Relaxed structures: NbS

In NbS, one Nb atom in 18 was replaced by Al, Y or Lu. All runs used one cell of 36 atoms, in which the atoms and the lattice relaxed.

Al substituting for Nb in NbS (P3m1), 1 in 18, relaxed in r2SCAN (VASP):
{"group": "R3m", "cell": {"a": 9.89, "c": 19.903}, "sites": [["Al", "3a", 0, 0, 0.9998], ["Nb", "3a", 0, 0, 0.168], ["Nb", "3a", 0, 0, 0.3329], ["Nb", "3a", 0, 0, 0.5008], ["Nb", "3a", 0, 0, 0.6674], ["Nb", "3a", 0, 0, 0.8317], ["Nb", "18c", 0.0002, 0.3338, 0.1666], ["Nb", "18c", 0.0061, 0.3347, 0.3333], ["S", "9b", 0.1094, 0.2188, 0.9176], ["S", "9b", 0.1096, 0.2191, 0.0817], ["S", "9b", 0.1102, 0.5551, 0.4168], ["S", "9b", 0.1104, 0.5552, 0.9156], ["S", "9b", 0.1107, 0.2213, 0.4178], ["S", "9b", 0.1111, 0.2222, 0.5838]]}

Al substituting for Nb in NbS (P3m1), 1 in 18, relaxed in PBEsol (VASP):
{"group": "R3m", "cell": {"a": 9.785, "c": 19.766}, "sites": [["Al", "3a", 0, 0, 0.9999], ["Nb", "3a", 0, 0, 0.168], ["Nb", "3a", 0, 0, 0.333], ["Nb", "3a", 0, 0, 0.5008], ["Nb", "3a", 0, 0, 0.6672], ["Nb", "3a", 0, 0, 0.8316], ["Nb", "18c", 0.0001, 0.3331, 0.4999], ["Nb", "18c", 0.0057, 0.3343, 0.3333], ["S", "9b", 0.1096, 0.2192, 0.9173], ["S", "9b", 0.1098, 0.2196, 0.0821], ["S", "9b", 0.1102, 0.5551, 0.4166], ["S", "9b", 0.1105, 0.5552, 0.9157], ["S", "9b", 0.1106, 0.2213, 0.4179], ["S", "9b", 0.111, 0.5555, 0.2505]]}

Y substituting for Nb in NbS (P3m1), 1 in 18, relaxed in r2SCAN (VASP):
{"group": "R3m", "cell": {"a": 9.957, "c": 19.977}, "sites": [["Nb", "3a", 0, 0, 0.1674], ["Nb", "3a", 0, 0, 0.3333], ["Nb", "3a", 0, 0, 0.5004], ["Nb", "3a", 0, 0, 0.667], ["Nb", "3a", 0, 0, 0.8323], ["Nb", "18c", 0.0002, 0.3392, 0.9999], ["Nb", "18c", 0.0007, 0.3314, 0.5], ["S", "9b", 0.1033, 0.5516, 0.7515], ["S", "9b", 0.1041, 0.552, 0.5811], ["S", "9b", 0.1101, 0.5551, 0.4168], ["S", "9b", 0.1102, 0.2205, 0.4175], ["S", "9b", 0.1109, 0.2218, 0.5842], ["S", "9b", 0.1109, 0.2219, 0.249], ["Y", "3a", 0, 0, 0]]}

Y substituting for Nb in NbS (P3m1), 1 in 18, relaxed in PBEsol (VASP):
{"group": "R3m", "cell": {"a": 9.849, "c": 19.81}, "sites": [["Nb", "3a", 0, 0, 0.1672], ["Nb", "3a", 0, 0, 0.3331], ["Nb", "3a", 0, 0, 0.5006], ["Nb", "3a", 0, 0, 0.667], ["Nb", "3a", 0, 0, 0.8324], ["Nb", "18c", 0.0007, 0.3316, 0.5], ["Nb", "18c", 0.0007, 0.3389, 0.9999], ["S", "9b", 0.1036, 0.5518, 0.7514], ["S", "9b", 0.1042, 0.5521, 0.5813], ["S", "9b", 0.1101, 0.555, 0.4168], ["S", "9b", 0.1102, 0.2203, 0.4174], ["S", "9b", 0.1109, 0.2219, 0.249], ["S", "9b", 0.111, 0.222, 0.5842], ["Y", "3a", 0, 0, 0]]}

Lu substituting for Nb in NbS (P3m1), 1 in 18, relaxed in r2SCAN (VASP):
{"group": "R3m", "cell": {"a": 9.939, "c": 19.941}, "sites": [["Lu", "3a", 0, 0, 0], ["Nb", "3a", 0, 0, 0.1672], ["Nb", "3a", 0, 0, 0.3332], ["Nb", "3a", 0, 0, 0.5003], ["Nb", "3a", 0, 0, 0.667], ["Nb", "3a", 0, 0, 0.8325], ["Nb", "18c", 0.0006, 0.332, 0.5], ["Nb", "18c", 0.0046, 0.3334, 0.3332], ["S", "9b", 0.1058, 0.5529, 0.7507], ["S", "9b", 0.1065, 0.5532, 0.582], ["S", "9b", 0.1103, 0.5551, 0.4168], ["S", "9b", 0.1104, 0.2209, 0.4174], ["S", "9b", 0.1109, 0.2219, 0.584], ["S", "9b", 0.111, 0.2221, 0.2491]]}

Lu substituting for Nb in NbS (P3m1), 1 in 18, relaxed in PBEsol (VASP):
{"group": "R3m", "cell": {"a": 9.832, "c": 19.777}, "sites": [["Lu", "3a", 0, 0, 0], ["Nb", "3a", 0, 0, 0.1671], ["Nb", "3a", 0, 0, 0.3331], ["Nb", "3a", 0, 0, 0.5004], ["Nb", "3a", 0, 0, 0.667], ["Nb", "3a", 0, 0, 0.8326], ["Nb", "18c", 0.0003, 0.3377, 0.9999], ["Nb", "18c", 0.0006, 0.3321, 0.5], ["S", "9b", 0.1061, 0.553, 0.7507], ["S", "9b", 0.1066, 0.5533, 0.5821], ["S", "9b", 0.1103, 0.5551, 0.4168], ["S", "9b", 0.1104, 0.2208, 0.4174], ["S", "9b", 0.111, 0.2221, 0.2491], ["S", "9b", 0.1111, 0.2221, 0.584]]}
